Relaxed structures: IrCo5Ni

Biaxial strain was applied to IrCo5Ni in the (100) plane. Positive strain is tensile. Indices refer to the conventional cell of the ordered crystal (Cmmm). On the tetragonal axes of the simpler crystal in which Ni and Ir aren't told apart, (100) is of the type {110}. The atoms and the rest of the lattice relaxed, so that the only stress is the imposed one.

IrCo5Ni (Cmmm), +1% biaxial strain in the (100) plane, spin-polarized, relaxed in PBEsol:
{"group": "Cmmm", "cell": {"a": 3.51, "b": 24.74, "c": 3.564}, "sites": [["Co", "2b", 0, 0.5, 0], ["Co", "2d", 0, 0, 0.5], ["Co", "4i", 0, 0.0687, 0], ["Co", "4i", 0, 0.3631, 0], ["Co", "4j", 0, 0.1387, 0.5], ["Co", "4j", 0, 0.4307, 0.5], ["Ir", "4i", 0, 0.211, 0], ["Ni", "4j", 0, 0.289, 0.5]]}

IrCo5Ni (Cmmm), +1% biaxial strain in the (100) plane, spin-polarized, relaxed in r2SCAN (doubtful):
{"group": "Cmmm", "cell": {"a": 3.55, "b": 24.975, "c": 3.616}, "sites": [["Co", "2b", 0, 0.5, 0], ["Co", "2d", 0, 0, 0.5], ["Co", "4i", 0, 0.0688, 0], ["Co", "4i", 0, 0.3628, 0], ["Co", "4j", 0, 0.1388, 0.5], ["Co", "4j", 0, 0.4306, 0.5], ["Ir", "4i", 0, 0.2114, 0], ["Ni", "4j", 0, 0.2895, 0.5]]}

IrCo5Ni (Cmmm), +2% biaxial strain in the (100) plane, spin-polarized, relaxed in PBEsol:
{"group": "Cmmm", "cell": {"a": 3.469, "b": 24.985, "c": 3.6}, "sites": [["Co", "2b", 0, 0.5, 0], ["Co", "2d", 0, 0, 0.5], ["Co", "4i", 0, 0.0687, 0], ["Co", "4i", 0, 0.3631, 0], ["Co", "4j", 0, 0.139, 0.5], ["Co", "4j", 0, 0.4306, 0.5], ["Ir", "4i", 0, 0.2109, 0], ["Ni", "4j", 0, 0.2888, 0.5]]}

IrCo5Ni (Cmmm), +2% biaxial strain in the (100) plane, spin-polarized, relaxed in r2SCAN (doubtful):
{"group": "Cmmm", "cell": {"a": 3.506, "b": 25.223, "c": 3.652}, "sites": [["Co", "2b", 0, 0.5, 0], ["Co", "2d", 0, 0, 0.5], ["Co", "4i", 0, 0.0689, 0], ["Co", "4i", 0, 0.3627, 0], ["Co", "4j", 0, 0.1392, 0.5], ["Co", "4j", 0, 0.4305, 0.5], ["Ir", "4i", 0, 0.2113, 0], ["Ni", "4j", 0, 0.2891, 0.5]]}

IrCo5Ni (Cmmm), +3% biaxial strain in the (100) plane, spin-polarized, relaxed in PBEsol:
{"group": "Cmmm", "cell": {"a": 3.428, "b": 25.23, "c": 3.635}, "sites": [["Co", "2b", 0, 0.5, 0], ["Co", "2d", 0, 0, 0.5], ["Co", "4i", 0, 0.0687, 0], ["Co", "4i", 0, 0.3632, 0], ["Co", "4j", 0, 0.1392, 0.5], ["Co", "4j", 0, 0.4305, 0.5], ["Ir", "4i", 0, 0.2109, 0], ["Ni", "4j", 0, 0.2886, 0.5]]}

IrCo5Ni (Cmmm), +3% biaxial strain in the (100) plane, spin-polarized, relaxed in r2SCAN (doubtful):
{"group": "Cmmm", "cell": {"a": 3.459, "b": 25.47, "c": 3.688}, "sites": [["Co", "2b", 0, 0.5, 0], ["Co", "2d", 0, 0, 0.5], ["Co", "4i", 0, 0.069, 0], ["Co", "4i", 0, 0.3625, 0], ["Co", "4j", 0, 0.1395, 0.5], ["Co", "4j", 0, 0.4304, 0.5], ["Ir", "4i", 0, 0.2113, 0], ["Ni", "4j", 0, 0.2887, 0.5]]}

IrCo5Ni (Cmmm), +3% biaxial strain in the (100) plane, other dimensions held, spin-polarized, relaxed in PBEsol:
{"group": "Cmmm", "cell": {"a": 3.55, "b": 25.23, "c": 3.635}, "sites": [["Co", "2b", 0, 0.5, 0], ["Co", "2d", 0, 0, 0.5], ["Co", "4i", 0, 0.0689, 0], ["Co", "4i", 0, 0.3628, 0], ["Co", "4j", 0, 0.1391, 0.5], ["Co", "4j", 0, 0.4304, 0.5], ["Ir", "4i", 0, 0.2113, 0], ["Ni", "4j", 0, 0.289, 0.5]]}

IrCo5Ni (Cmmm), +3% biaxial strain in the (100) plane, other dimensions held, spin-polarized, relaxed in r2SCAN:
{"group": "Cmmm", "cell": {"a": 3.593, "b": 25.47, "c": 3.688}, "sites": [["Co", "2b", 0, 0.5, 0], ["Co", "2d", 0, 0, 0.5], ["Co", "4i", 0, 0.0691, 0], ["Co", "4i", 0, 0.3619, 0], ["Co", "4j", 0, 0.1398, 0.5], ["Co", "4j", 0, 0.4303, 0.5], ["Ir", "4i", 0, 0.2116, 0], ["Ni", "4j", 0, 0.2887, 0.5]]}
